Relaxed structures from a DFT study of Zr on Si's site in GeSi (F-43m)

They can include metastable forms and reference structures, such as a clean host or a free molecule. Learned potentials proposed many of the starting structures, and made any amorphous part.

A periodic cell (Ge27Si26Zr), relaxed in r2SCAN:
54
Lattice="-8.3202 0 8.3202 0 8.3202 8.3202 -8.3202 8.3202 0" pbc="T T T"
Ge -2.721 2.716 0.032
Ge -5.506 5.512 0.019
Ge -5.529 2.752 2.787
Ge -8.296 5.512 2.812
Ge -11.07 8.289 2.8
Ge -8.379 11.169 3.06
Si -6.916 7.033 4.058
Si -4.163 4.182 4.152
Si -9.738 9.673 4.243
Ge -2.774 2.792 5.544
Ge -5.558 5.612 5.478
Ge -8.282 2.716 5.598
Ge -11.055 5.499 5.581
Ge -0.003 5.563 5.56
Ge -13.84 8.289 5.57
Ge -8.294 8.279 5.57
Ge -5.508 11.057 5.561
Si -6.846 4.164 6.923
Si -4.158 6.933 6.923
Si -12.395 9.672 6.9
Si -6.917 9.694 6.946
Si -9.688 12.478 6.948
Si -9.669 6.889 6.966
Ge -2.756 5.562 8.315
Ge -11.065 8.279 8.341
Ge -5.529 8.302 8.334
Ge -8.302 11.076 8.333
Ge -13.578 11.167 8.264
Ge -8.338 16.404 8.304
Ge -8.272 5.498 8.364
Zr -7.515 2.044 9.124
Si -6.899 6.918 9.737
Si -12.578 7.033 9.717
Si -9.689 9.693 9.718
Si -4.136 9.677 9.736
Si -6.916 12.465 9.721
Si -9.719 15.182 9.744
Si -9.715 4.164 9.787
Si -12.38 12.527 9.751
Ge -14.158 8.573 10.793
Ge -11.159 5.614 11.078
Ge -8.301 8.302 11.107
Ge -11.072 11.055 11.13
Ge -13.836 13.85 11.121
Si -12.584 9.664 12.372
Si -9.714 6.935 12.478
Si -6.9 9.677 12.502
Si -9.67 12.435 12.519
Si -12.441 15.225 12.518
Si -15.21 12.528 12.577
Ge -11.158 8.321 13.8
Si -9.71 9.589 15.248
Si -15.217 15.183 15.241
Si -12.44 12.436 15.285

A periodic cell (Ge27Si26Zr, charge +2), relaxed in r2SCAN:
54
Lattice="-8.3202 0 8.3202 0 8.3202 8.3202 -8.3202 8.3202 0" pbc="T T T"
Ge -8.311 5.561 2.768
Ge -2.828 5.609 2.78
Ge -0.413 2.883 3.188
Si -4.194 4.169 4.123
Si -6.926 7.001 4.088
Si -9.844 9.496 4.301
Ge -2.773 2.849 5.548
Ge -5.537 5.613 5.486
Ge -0.005 5.61 5.605
Ge -8.289 8.24 5.612
Ge -5.531 11.039 5.575
Si -12.337 9.494 6.799
Si -6.911 4.125 6.854
Si -9.684 6.817 6.949
Si -4.147 6.931 6.923
Si -6.932 9.682 6.96
Si -9.668 12.489 6.971
Ge -5.127 2.886 7.904
Ge -13.869 5.558 8.323
Ge -2.714 5.611 8.312
Ge -11.02 8.235 8.349
Ge -5.548 8.276 8.324
Ge -2.802 11.041 8.307
Ge -8.297 11.079 8.339
Ge -8.275 5.442 8.359
Ge -16.514 8.482 8.448
Si -9.778 4.123 9.721
Si -6.932 6.89 9.706
Si -12.545 6.995 9.708
Si -9.677 9.682 9.704
Si -4.182 9.68 9.709
Zr -15.254 10.597 9.701
Si -12.405 12.441 9.693
Si -6.93 12.499 9.708
Si -9.64 15.316 9.707
Ge -13.994 8.489 10.954
Ge -2.841 8.237 11.07
Ge -8.313 8.277 11.09
Ge -11.058 11.04 11.107
Ge -5.562 11.077 11.074
Ge -13.91 13.76 11.051
Si -9.713 6.93 12.489
Si -12.494 9.67 12.46
Si -6.926 9.68 12.456
Si -9.682 12.47 12.459
Si -12.499 15.133 12.461
Si -15.27 12.44 12.554
Ge -5.568 8.237 13.8
Ge -8.328 11.041 13.836
Ge -11.092 8.324 13.865
Ge -11.091 13.792 13.866
Si -9.689 9.672 15.269
Si -12.499 12.468 15.272
Si -15.253 15.316 15.321

A periodic cell (Ge27Si26Zr, charge -2), relaxed in r2SCAN:
54
Lattice="-8.3202 0 8.3202 0 8.3202 8.3202 -8.3202 8.3202 0" pbc="T T T"
Ge -0.004 2.692 2.694
Si -4.193 4.173 4.128
Si -6.963 6.949 4.062
Si -9.734 9.715 4.145
Ge -2.802 2.78 5.517
Ge -5.586 5.575 5.487
Ge -8.352 8.277 5.506
Ge -0.068 5.666 5.615
Ge -5.596 11.038 5.589
Si -6.901 4.156 6.911
Si -9.726 6.895 6.908
Si -4.187 6.961 6.878
Si -12.488 9.715 6.907
Si -6.986 9.68 6.907
Si -9.736 12.487 6.916
Ge -8.335 5.503 8.303
Ge -2.725 5.652 8.271
Ge -11.126 8.274 8.284
Ge -5.575 8.309 8.3
Ge -13.947 10.996 8.312
Ge -2.731 11.041 8.322
Ge -8.347 11.076 8.284
Ge -5.535 13.803 8.273
Ge -16.32 8.454 8.638
Si -9.717 9.672 9.646
Si -12.324 12.491 9.605
Si -9.731 4.163 9.738
Si -6.962 6.917 9.684
Si -12.569 6.95 9.676
Si -4.166 9.684 9.696
Si -6.956 12.463 9.681
Si -9.639 15.299 9.694
Ge -14.295 8.322 10.66
Zr -13.993 11.011 10.978
Ge -5.581 5.535 11.084
Ge -11.152 5.576 11.058
Ge -8.34 8.307 11.072
Ge -11.018 11.012 11.055
Ge -5.569 11.067 11.072
Ge -8.367 13.805 11.096
Ge -11.101 16.602 11.085
Si -12.55 9.495 12.361
Si -9.771 6.968 12.461
Si -6.941 9.681 12.479
Si -9.708 12.396 12.492
Si -12.487 15.209 12.47
Si -15.383 12.522 12.635
Ge -11.106 13.792 13.849
Ge -11.075 8.392 13.898
Ge -8.317 11.039 13.912
Ge -13.871 16.598 13.863
Si -12.468 12.394 15.242
Si -15.262 15.296 15.329
Si -9.57 9.589 15.393

A periodic cell (Ge27Si26Zr, charge -2, atomic moments summing to 1 μB), relaxed in r2SCAN:
54
Lattice="-8.3202 0 8.3202 0 8.3202 8.3202 -8.3202 8.3202 0" pbc="T T T"
Ge -5.914 8.312 2.401
Ge -0.043 2.676 2.7
Si -4.188 4.173 4.13
Si -6.958 6.933 4.068
Si -9.748 9.712 4.134
Ge -2.804 2.768 5.514
Ge -5.575 5.582 5.494
Ge -8.357 8.28 5.494
Ge -8.321 2.731 5.595
Ge -0.023 5.616 5.603
Ge -5.562 11.023 5.56
Si -6.896 4.172 6.91
Si -9.728 6.904 6.912
Si -4.166 6.948 6.9
Si -12.504 9.719 6.897
Si -6.976 9.675 6.896
Si -9.72 12.463 6.908
Ge -11.047 2.729 8.317
Ge -5.621 2.686 8.282
Ge -8.338 5.508 8.303
Ge -2.71 5.614 8.283
Ge -11.144 8.282 8.284
Ge -5.57 8.315 8.298
Ge -8.342 11.061 8.298
Ge -16.326 8.461 8.639
Si -12.413 12.545 9.608
Si -9.728 4.167 9.743
Si -12.565 6.932 9.684
Si -6.969 6.932 9.674
Si -9.744 9.679 9.667
Si -4.158 9.688 9.696
Si -6.956 12.468 9.683
Si -9.639 15.301 9.675
Zr -14.032 10.959 10.925
Ge -11.141 5.579 11.064
Ge -5.572 5.593 11.06
Ge -8.342 8.317 11.073
Ge -11.086 11.028 11.077
Ge -5.568 11.07 11.072
Ge -8.375 13.814 11.092
Ge -11.101 16.589 11.081
Si -12.519 9.49 12.443
Si -9.737 6.948 12.473
Si -6.942 9.689 12.486
Si -9.719 12.403 12.484
Si -15.368 12.521 12.542
Si -12.491 15.218 12.473
Ge -11.033 8.363 13.925
Ge -11.11 13.805 13.851
Ge -13.879 16.592 13.867
Si -12.476 12.403 15.241
Si -15.285 15.302 15.327
Si -9.558 9.597 15.402
Ge -13.866 13.815 16.587

A periodic cell (Ge27Si26Zr, charge -4), relaxed in r2SCAN:
54
Lattice="-8.3202 0 8.3202 0 8.3202 8.3202 -8.3202 8.3202 0" pbc="T T T"
Ge -5.523 2.863 2.799
Ge -8.325 5.554 2.844
Ge -11.138 8.366 2.869
Si -4.102 4.227 4.219
Si -6.871 6.941 4.184
Si -9.691 9.775 4.178
Ge -8.316 8.316 5.544
Ge -13.754 8.373 5.494
Ge -8.272 2.817 5.573
Ge -11.088 5.536 5.554
Ge -5.49 5.607 5.617
Ge -11.006 11.161 5.619
Si -6.935 9.745 6.926
Si -12.442 9.784 6.941
Si -6.832 4.166 6.968
Si -9.686 6.925 6.953
Si -4.087 7.016 6.982
Si -9.654 12.644 6.974
Ge -0.774 7.325 7.52
Ge -8.302 5.509 8.34
Ge -13.807 5.563 8.312
Ge -11.088 8.324 8.322
Ge -5.546 8.359 8.337
Ge -8.316 11.146 8.321
Ge -11.091 2.827 8.367
Ge -14.023 10.891 8.397
Ge -11.081 13.924 8.454
Zr -15.936 8.913 8.995
Si -6.93 6.952 9.711
Si -9.709 9.749 9.709
Si -4.166 9.764 9.742
Si -12.579 12.416 9.654
Si -6.93 12.555 9.712
Si -9.684 4.171 9.803
Si -12.466 6.958 9.76
Si -9.623 15.423 9.881
Ge -16.568 10.876 10.898
Ge -14.027 8.36 10.95
Ge -11.037 5.615 11.146
Ge -8.301 8.358 11.099
Ge -11.154 11.089 11.099
Ge -13.875 13.827 11.078
Si -12.535 9.628 12.438
Si -15.309 12.403 12.351
Si -6.9 9.765 12.482
Si -9.716 12.45 12.494
Si -12.482 15.243 12.469
Si -9.665 7.018 12.551
Ge -13.873 11.097 13.804
Ge -16.507 13.906 13.843
Ge -11.001 8.494 13.963
Si -12.477 12.459 15.242
Si -15.079 15.388 15.277
Si -9.46 9.849 15.524

A periodic cell (Ge27Si26Zr, charge -4, atomic moments summing to 1 μB), relaxed in r2SCAN:
54
Lattice="-8.3202 0 8.3202 0 8.3202 8.3202 -8.3202 8.3202 0" pbc="T T T"
Ge -5.508 2.836 2.809
Ge -8.313 5.552 2.827
Ge -11.116 8.359 2.881
Si -4.101 4.217 4.216
Si -6.867 6.949 4.169
Si -9.693 9.78 4.205
Ge -8.309 8.309 5.548
Ge -13.755 8.362 5.526
Ge -8.273 2.82 5.555
Ge -11.08 5.532 5.558
Ge -5.51 5.588 5.601
Ge -11.009 11.169 5.629
Si -6.926 9.728 6.937
Si -12.43 9.783 6.95
Si -6.835 4.145 6.981
Si -9.675 6.916 6.959
Si -4.093 6.985 6.973
Si -9.646 12.624 6.989
Ge -0.84 7.43 7.473
Ge -8.29 5.504 8.348
Ge -13.809 5.553 8.323
Ge -11.082 8.31 8.326
Ge -5.529 8.344 8.341
Ge -8.303 11.131 8.332
Ge -11.085 2.818 8.363
Ge -13.988 10.882 8.417
Ge -11.043 13.953 8.472
Zr -16.006 9.019 8.952
Si -12.558 12.429 9.647
Si -6.915 6.942 9.723
Si -9.697 9.731 9.712
Si -6.909 12.527 9.727
Si -9.659 4.145 9.801
Si -12.464 6.952 9.767
Si -4.146 9.743 9.751
Si -9.557 15.486 9.883
Ge -14.058 8.375 10.895
Ge -16.55 10.883 10.968
Ge -11.036 5.589 11.128
Ge -8.294 8.345 11.11
Ge -11.137 11.093 11.085
Ge -13.865 13.816 11.094
Si -12.577 9.655 12.379
Si -15.31 12.425 12.398
Si -9.663 6.986 12.545
Si -6.886 9.745 12.494
Si -9.706 12.464 12.479
Si -12.478 15.245 12.483
Ge -13.873 11.091 13.819
Ge -11.096 8.442 13.861
Ge -16.487 13.948 13.907
Si -9.63 9.819 15.327
Si -12.48 12.463 15.252
Si -15.077 15.474 15.387

A periodic cell (Ge27Si26Zr, charge -3, atomic moments summing to 0.5 μB), relaxed in r2SCAN:
54
Lattice="-8.3202 0 8.3202 0 8.3202 8.3202 -8.3202 8.3202 0" pbc="T T T"
Ge -5.518 2.853 2.802
Ge -8.313 5.567 2.84
Ge -11.131 8.371 2.883
Si -4.103 4.223 4.216
Si -6.865 6.958 4.18
Si -9.679 9.785 4.181
Ge -8.311 8.325 5.547
Ge -13.746 8.374 5.508
Ge -8.268 2.818 5.578
Ge -11.078 5.543 5.562
Ge -5.513 5.591 5.604
Ge -11.018 11.15 5.615
Si -6.926 9.744 6.932
Si -6.834 4.156 6.987
Si -9.675 6.933 6.961
Si -4.102 6.988 6.973
Si -12.445 9.786 6.96
Si -9.661 12.617 6.971
Ge -0.777 7.39 7.526
Ge -8.294 5.514 8.346
Ge -13.801 5.571 8.327
Ge -11.084 8.327 8.33
Ge -5.539 8.351 8.338
Ge -8.31 11.143 8.327
Ge -11.075 2.822 8.37
Ge -14.009 10.897 8.411
Ge -11.072 13.928 8.45
Zr -15.918 8.953 9.017
Si -12.57 12.423 9.649
Si -6.917 6.944 9.722
Si -9.702 9.747 9.716
Si -4.156 9.753 9.745
Si -6.921 12.55 9.718
Si -9.661 4.159 9.801
Si -12.463 6.967 9.772
Si -9.643 15.424 9.884
Ge -16.556 10.889 10.926
Ge -14.006 8.377 10.961
Ge -11.041 5.595 11.124
Ge -8.297 8.353 11.103
Ge -11.143 11.103 11.091
Ge -13.868 13.817 11.091
Si -12.546 9.661 12.417
Si -15.313 12.411 12.372
Si -9.669 6.99 12.533
Si -6.893 9.754 12.489
Si -9.707 12.46 12.491
Si -12.481 15.243 12.476
Ge -13.873 11.106 13.813
Ge -11.069 8.434 13.891
Ge -16.509 13.916 13.863
Si -12.474 12.463 15.25
Si -15.074 15.399 15.283
Si -9.608 9.795 15.361

A periodic cell (Ge27Si26Zr, charge -3, atomic moments summing to 1.5 μB), relaxed in r2SCAN:
54
Lattice="-8.3202 0 8.3202 0 8.3202 8.3202 -8.3202 8.3202 0" pbc="T T T"
Ge -5.502 2.82 2.815
Ge -8.299 5.542 2.83
Ge -11.092 8.363 2.86
Si -4.105 4.217 4.213
Si -6.865 6.961 4.164
Si -9.682 9.774 4.207
Ge -13.777 8.367 5.55
Ge -8.271 2.837 5.552
Ge -11.074 5.547 5.565
Ge -5.502 5.599 5.593
Ge -8.3 8.312 5.553
Ge -11.021 11.161 5.617
Si -6.918 9.728 6.939
Si -6.837 4.166 6.974
Si -9.671 6.928 6.965
Si -4.091 6.992 6.974
Si -12.428 9.775 6.96
Si -9.648 12.593 6.988
Ge -0.86 7.464 7.452
Ge -13.807 5.544 8.338
Ge -8.288 5.517 8.349
Ge -11.079 8.314 8.338
Ge -5.527 8.344 8.345
Ge -8.296 11.121 8.34
Ge -11.088 2.836 8.364
Ge -13.972 10.921 8.401
Ge -11.075 13.904 8.45
Zr -15.988 9.075 8.97
Si -6.909 6.943 9.727
Si -9.694 9.729 9.72
Si -4.138 9.742 9.742
Si -12.555 12.421 9.671
Si -6.902 12.509 9.734
Si -9.666 4.166 9.798
Si -12.47 6.961 9.769
Si -9.616 15.375 9.842
Ge -14.058 8.386 10.896
Ge -16.565 10.921 10.985
Ge -11.045 5.598 11.135
Ge -8.289 8.344 11.112
Ge -11.127 11.091 11.094
Ge -13.858 13.827 11.101
Si -12.573 9.661 12.382
Si -15.286 12.417 12.401
Si -9.661 6.991 12.545
Si -6.894 9.743 12.501
Si -9.71 12.473 12.482
Si -12.47 15.254 12.491
Ge -13.862 11.089 13.827
Ge -11.09 8.449 13.864
Ge -16.507 13.902 13.88
Si -12.477 12.473 15.248
Si -9.622 9.853 15.334
Si -15.116 15.372 15.339

A periodic cell (Ge27Si26Zr, charge -1, atomic moments summing to 0.5 μB), relaxed in r2SCAN:
54
Lattice="-8.3202 0 8.3202 0 8.3202 8.3202 -8.3202 8.3202 0" pbc="T T T"
Ge -0.041 2.701 2.709
Si -4.193 4.17 4.127
Si -6.965 6.943 4.056
Si -9.74 9.712 4.142
Ge -2.806 2.773 5.514
Ge -5.582 5.581 5.48
Ge -8.349 8.282 5.497
Ge -0.068 5.641 5.604
Ge -5.561 11.045 5.571
Si -6.903 4.169 6.904
Si -9.715 6.907 6.92
Si -4.183 6.955 6.88
Si -12.495 9.711 6.901
Si -6.974 9.675 6.904
Si -9.73 12.466 6.914
Ge -5.613 2.692 8.278
Ge -8.33 5.504 8.308
Ge -2.723 5.636 8.259
Ge -11.136 8.28 8.288
Ge -5.563 8.311 8.304
Ge -2.724 11.039 8.323
Ge -8.341 11.067 8.296
Ge -5.545 13.805 8.267
Ge -16.35 8.42 8.609
Si -12.363 12.521 9.61
Si -9.737 4.173 9.736
Si -12.579 6.944 9.673
Si -6.956 6.919 9.685
Si -9.731 9.673 9.664
Si -4.158 9.686 9.7
Si -6.955 12.464 9.684
Si -9.646 15.282 9.68
Ge -14.278 8.321 10.676
Zr -14.049 10.984 10.917
Ge -11.16 5.582 11.06
Ge -5.55 5.568 11.097
Ge -8.335 8.31 11.079
Ge -11.063 11.037 11.082
Ge -5.568 11.065 11.072
Ge -8.373 13.805 11.093
Ge -11.093 16.597 11.077
Si -12.539 9.485 12.409
Si -9.762 6.958 12.459
Si -6.939 9.685 12.484
Si -9.706 12.402 12.499
Si -12.467 15.227 12.492
Si -15.358 12.532 12.6
Ge -11.045 8.374 13.92
Ge -8.316 11.039 13.916
Ge -11.093 13.802 13.865
Ge -13.881 16.595 13.869
Si -12.46 12.402 15.251
Si -15.28 15.28 15.316
Si -9.562 9.596 15.399

A periodic cell (Ge27Si26Zr, charge +1, atomic moments summing to 0.6 μB), relaxed in r2SCAN:
54
Lattice="-8.3202 0 8.3202 0 8.3202 8.3202 -8.3202 8.3202 0" pbc="T T T"
Ge -8.314 5.567 2.772
Ge -0.43 2.905 3.207
Si -4.196 4.178 4.122
Si -6.907 7.017 4.065
Si -9.839 9.493 4.295
Ge -2.773 2.848 5.547
Ge -5.559 5.608 5.485
Ge -8.286 8.227 5.606
Ge -5.522 11.022 5.57
Si -6.915 4.105 6.849
Si -12.341 9.491 6.804
Si -4.146 6.918 6.917
Si -9.679 6.804 6.956
Si -6.933 9.676 6.959
Si -9.667 12.498 6.971
Ge -5.104 2.911 7.885
Ge -13.865 5.566 8.32
Ge -5.545 8.266 8.32
Ge -2.795 11.024 8.296
Ge -8.299 11.078 8.338
Ge -11.029 13.934 8.329
Ge -8.268 5.42 8.367
Ge -11.027 8.223 8.355
Ge -16.484 8.551 8.478
Si -9.787 4.107 9.718
Si -6.931 6.886 9.707
Si -12.569 7.013 9.729
Si -9.677 9.676 9.706
Si -4.182 9.676 9.707
Zr -15.254 10.749 9.699
Si -12.39 12.429 9.693
Si -6.93 12.505 9.705
Si -9.613 15.334 9.687
Ge -14.024 8.553 10.928
Ge -13.916 13.736 11.043
Ge -11.151 5.607 11.081
Ge -8.316 8.266 11.095
Ge -11.063 11.024 11.118
Ge -5.563 11.078 11.073
Ge -11.155 16.546 11.064
Si -9.719 6.918 12.494
Si -12.501 9.636 12.454
Si -6.927 9.676 12.455
Si -9.678 12.456 12.458
Si -12.503 15.121 12.455
Si -15.269 12.426 12.566
Ge -8.338 11.023 13.842
Ge -13.892 16.547 13.807
Ge -11.094 8.322 13.864
Ge -11.091 13.779 13.866
Ge -16.627 13.932 13.929
Si -9.684 9.635 15.273
Si -12.501 12.454 15.274
Si -15.272 15.335 15.346

A periodic cell (Ge27Si26Zr, charge +1, atomic moments summing to 0.7 μB), relaxed in r2SCAN:
54
Lattice="-8.3202 0 8.3202 0 8.3202 8.3202 -8.3202 8.3202 0" pbc="T T T"
Ge -2.703 2.729 0.035
Ge -5.513 2.768 2.778
Ge -8.273 5.524 2.805
Ge -11.063 8.289 2.791
Ge -8.423 11.2 3.082
Si -6.894 7.039 4.047
Si -4.144 4.184 4.143
Si -9.734 9.648 4.245
Ge -2.749 2.813 5.54
Ge -5.524 5.639 5.468
Ge -8.254 2.731 5.591
Ge -11.035 5.506 5.574
Ge -13.824 8.29 5.55
Ge -8.271 8.291 5.572
Si -6.822 4.176 6.905
Si -4.131 6.944 6.921
Si -12.369 9.65 6.88
Si -6.895 9.697 6.944
Si -9.664 12.482 6.948
Si -9.65 6.885 6.958
Ge -13.531 11.2 8.198
Ge -13.806 5.525 8.337
Ge -2.735 5.577 8.309
Ge -11.039 8.289 8.337
Ge -5.512 8.312 8.331
Ge -8.282 11.085 8.328
Ge -8.31 16.43 8.306
Ge -8.249 5.51 8.359
Zr -7.476 2.081 9.136
Si -6.877 6.917 9.736
Si -12.567 7.041 9.715
Si -9.669 9.697 9.714
Si -4.121 9.68 9.733
Si -12.361 12.519 9.746
Si -6.898 12.471 9.712
Si -9.696 15.192 9.741
Si -9.708 4.178 9.78
Ge -14.138 8.618 10.793
Ge -11.145 5.643 11.083
Ge -8.281 8.314 11.099
Ge -11.044 11.068 11.127
Ge -13.819 13.851 11.116
Si -12.556 9.678 12.377
Si -9.693 6.947 12.479
Si -6.88 9.681 12.491
Si -9.646 12.444 12.515
Si -12.425 15.217 12.51
Si -15.194 12.518 12.571
Ge -11.132 8.345 13.803
Ge -8.305 5.58 13.878
Ge -13.807 11.071 13.887
Si -15.193 15.194 15.242
Si -9.679 9.602 15.253
Si -12.416 12.445 15.283

A periodic cell (Ge27Si26Zr, charge +1, atomic moments summing to 0.6 μB), relaxed in r2SCAN:
54
Lattice="-8.3202 0 8.3202 0 8.3202 8.3202 -8.3202 8.3202 0" pbc="T T T"
Zr -8.08 8.591 2.532
Si -4.146 4.175 4.121
Si -6.849 6.872 4.183
Si -9.771 9.755 4.24
Ge -2.827 2.838 5.611
Ge -5.496 5.503 5.587
Ge -8.293 8.315 5.576
Si -6.919 4.121 6.948
Si -9.676 6.907 6.919
Si -4.13 6.964 6.911
Si -6.885 9.733 6.913
Si -9.658 12.492 6.932
Si -12.493 9.669 6.955
Ge -8.154 0.131 8.243
Ge -11.047 2.781 8.288
Ge -8.287 5.537 8.313
Ge -2.808 5.501 8.275
Ge -13.83 5.572 8.291
Ge -11.043 8.306 8.294
Ge -5.521 8.323 8.306
Ge -8.286 11.087 8.309
Ge -13.895 11.04 8.35
Si -9.724 15.182 9.647
Si -9.71 4.191 9.698
Si -6.901 6.933 9.689
Si -12.436 6.951 9.682
Si -9.672 9.703 9.687
Si -4.125 9.732 9.667
Si -12.487 12.436 9.707
Si -6.884 12.488 9.669
Ge -13.796 8.458 10.922
Ge -8.255 2.876 11.032
Ge -11.08 5.575 11.079
Ge -8.286 8.314 11.07
Ge -2.792 8.315 11.082
Ge -11.058 11.076 11.075
Ge -5.519 11.086 11.068
Ge -8.294 13.807 11.085
Ge -13.846 13.855 11.073
Si -9.68 6.945 12.461
Si -12.446 9.696 12.457
Si -6.9 9.704 12.454
Si -15.238 12.51 12.488
Si -9.687 12.455 12.475
Si -12.453 15.224 12.465
Ge -11.061 8.328 13.835
Ge -13.83 11.1 13.827
Ge -8.285 11.078 13.843
Ge -13.831 16.626 13.825
Ge -8.299 5.571 13.859
Ge -11.062 13.848 13.851
Si -9.682 9.698 15.221
Si -12.459 12.481 15.239
Si -15.22 15.268 15.213

A periodic cell (Ge27Si26Zr, charge +1, atomic moments summing to 1.7 μB), relaxed in r2SCAN:
54
Lattice="-8.3202 0 8.3202 0 8.3202 8.3202 -8.3202 8.3202 0" pbc="T T T"
Ge -2.745 2.721 0.042
Ge -8.049 8.211 0.242
Ge -5.502 2.755 2.791
Ge -8.295 5.484 2.815
Ge -11.036 8.283 2.802
Ge -8.29 11.11 2.925
Si -6.932 6.981 4.088
Si -4.13 4.169 4.158
Si -9.698 9.69 4.206
Ge -5.461 5.669 5.47
Ge -8.252 2.727 5.551
Ge -11.047 5.497 5.567
Ge -13.812 8.285 5.577
Ge -8.284 8.303 5.565
Ge -11.053 11.131 5.56
Si -6.799 4.215 6.836
Si -9.675 6.904 6.938
Si -12.408 9.69 6.916
Si -6.892 9.69 6.944
Si -4.096 6.961 6.952
Si -9.651 12.478 6.962
Ge -13.798 5.484 8.318
Ge -8.273 5.553 8.335
Ge -11.048 8.302 8.327
Ge -5.507 8.315 8.341
Ge -13.69 11.117 8.32
Ge -8.273 11.072 8.339
Ge -11.026 13.895 8.327
Zr -8.006 2.544 8.602
Si -6.872 6.914 9.737
Si -12.524 6.982 9.679
Si -9.668 9.688 9.718
Si -12.389 12.502 9.725
Si -6.888 12.457 9.724
Si -9.638 15.215 9.744
Si -9.774 4.209 9.81
Si -4.11 9.668 9.754
Ge -14.07 8.446 10.864
Ge -11.137 5.667 11.146
Ge -8.269 8.313 11.104
Ge -11.069 11.053 11.109
Ge -13.815 13.845 11.118
Si -12.547 9.648 12.383
Si -9.657 6.958 12.515
Si -6.862 9.67 12.504
Si -9.679 12.415 12.514
Si -15.209 12.498 12.545
Si -12.426 15.221 12.508
Ge -11.102 8.351 13.826
Ge -13.82 11.053 13.862
Ge -16.604 13.894 13.908
Si -9.621 9.518 15.319
Si -12.419 12.413 15.256
Si -15.188 15.213 15.296

A periodic cell (Ge27Si26Zr), relaxed in r2SCAN:
54
Lattice="-8.3202 0 8.3202 0 8.3202 8.3202 -8.3202 8.3202 0" pbc="T T T"
Ge -2.729 2.724 0.01
Ge -0.075 2.713 2.716
Ge -2.849 5.587 2.743
Si -4.197 4.17 4.123
Si -6.98 6.938 4.056
Si -9.749 9.704 4.142
Ge -2.812 2.777 5.508
Ge -5.577 5.588 5.471
Ge -8.348 8.292 5.497
Ge -8.309 2.723 5.591
Ge -0.065 5.613 5.6
Ge -5.532 11.058 5.569
Si -6.91 4.19 6.896
Si -9.714 6.925 6.925
Si -4.185 6.94 6.894
Si -12.497 9.705 6.891
Si -6.965 9.675 6.904
Si -9.727 12.447 6.914
Ge -5.605 2.709 8.248
Ge -8.331 5.519 8.306
Ge -2.723 5.612 8.255
Ge -11.14 8.293 8.291
Ge -5.559 8.31 8.306
Ge -8.338 11.062 8.303
Ge -5.559 13.802 8.266
Ge -16.385 8.378 8.574
Si -12.387 12.528 9.628
Si -9.744 4.192 9.727
Si -12.582 6.938 9.657
Si -6.954 6.922 9.685
Si -9.735 9.674 9.676
Si -4.16 9.688 9.698
Si -6.954 12.457 9.686
Si -9.666 15.265 9.679
Ge -14.257 8.317 10.698
Zr -14.085 10.941 10.877
Ge -5.539 5.584 11.104
Ge -8.333 8.309 11.082
Ge -11.071 11.056 11.111
Ge -5.567 11.063 11.072
Ge -8.374 13.803 11.08
Ge -11.098 16.598 11.07
Si -9.745 6.939 12.454
Si -12.488 9.496 12.47
Si -6.94 9.687 12.48
Si -9.699 12.423 12.51
Si -12.459 15.237 12.502
Si -15.338 12.53 12.573
Ge -11.086 13.819 13.873
Ge -13.89 16.598 13.863
Ge -11.009 8.328 13.95
Si -12.451 12.423 15.259
Si -15.281 15.264 15.295
Si -9.559 9.623 15.401

A periodic cell (Ge27Si26Zr, charge -1, atomic moments summing to 0.5 μB), relaxed in r2SCAN:
54
Lattice="-8.3202 0 8.3202 0 8.3202 8.3202 -8.3202 8.3202 0" pbc="T T T"
Ge -5.569 2.831 2.748
Zr -8.204 8.512 2.697
Si -4.224 4.275 4.129
Si -6.83 6.932 4.151
Si -9.844 9.843 4.262
Ge -5.514 0.047 5.52
Ge -11.084 5.574 5.525
Ge -8.316 2.788 5.582
Ge -2.857 2.943 5.586
Ge -5.613 5.506 5.65
Ge -8.351 8.354 5.583
Si -9.67 6.921 6.929
Si -4.196 7.013 6.883
Si -12.464 9.767 6.931
Si -6.937 9.792 6.885
Si -9.686 12.594 6.918
Si -6.891 4.021 7.102
Ge -8.175 0.238 8.305
Ge -11.099 2.834 8.286
Ge -8.318 5.519 8.35
Ge -2.832 5.606 8.273
Ge -13.861 5.655 8.268
Ge -11.033 8.355 8.251
Ge -5.575 8.381 8.293
Ge -8.311 11.168 8.291
Ge -13.831 10.864 8.556
Si -12.534 7.141 9.632
Si -9.703 15.248 9.606
Si -6.944 6.977 9.689
Si -9.701 9.781 9.671
Si -4.176 9.783 9.673
Si -12.475 12.508 9.676
Si -6.914 12.568 9.661
Si -9.791 4.24 9.75
Ge -13.937 8.918 10.499
Ge -8.326 2.833 11.025
Ge -11.2 5.704 11.048
Ge -5.553 5.571 11.061
Ge -8.325 8.381 11.065
Ge -2.828 8.376 11.078
Ge -11.06 11.169 11.09
Ge -8.318 13.845 11.093
Si -12.55 9.773 12.325
Si -9.752 7.022 12.443
Si -15.317 12.556 12.446
Si -6.933 9.756 12.473
Si -9.675 12.501 12.492
Si -12.481 15.274 12.451
Ge -8.329 5.665 13.83
Ge -11.177 8.415 13.776
Ge -13.879 11.161 13.785
Si -9.747 9.71 15.228
Si -12.507 12.533 15.221
Si -15.278 15.367 15.223
